Relaxed structures: MoVS2Se2

One point defect at a time was put into MoVS2Se2: V vacancy; Mo-on-V antisite. The perfect cell has 24 atoms. Its lattice was held, and the atoms relaxed.

A neutral V vacancy in MoVS2Se2 (P-6m2), 24-atom cell, spin-polarized, relaxed in PBE+D3(BJ) (VASP):
{"group": "P-6m2", "cell": {"a": 6.431, "c": 12.021}, "sites": [["Mo", "1f", "2/3", "1/3", 0.5], ["Mo", "3k", 0.1667, 0.3333, 0.5], ["S", "2i", "2/3", "1/3", 0.119], ["S", "6n", 0.1761, 0.3522, 0.122], ["Se", "2g", 0, 0, 0.3587], ["Se", "6n", 0.5003, 0.0006, 0.3589], ["V", "3j", 0.0114, 0.5057, 0]]}

A neutral Mo-on-V antisite in MoVS2Se2 (P-6m2), 24-atom cell, spin-polarized, relaxed in PBE+D3(BJ) (VASP):
{"group": "P-6m2", "cell": {"a": 6.431, "c": 12.021}, "sites": [["Mo", "1a", 0, 0, 0], ["Mo", "1f", "2/3", "1/3", 0.5], ["Mo", "3k", 0.1667, 0.3334, 0.5], ["S", "2i", "2/3", "1/3", 0.1209], ["S", "6n", 0.17, 0.34, 0.1223], ["Se", "2g", 0, 0, 0.3588], ["Se", "6n", 0.5001, 0.0002, 0.3589], ["V", "3j", 0.501, 0.0021, 0]]}
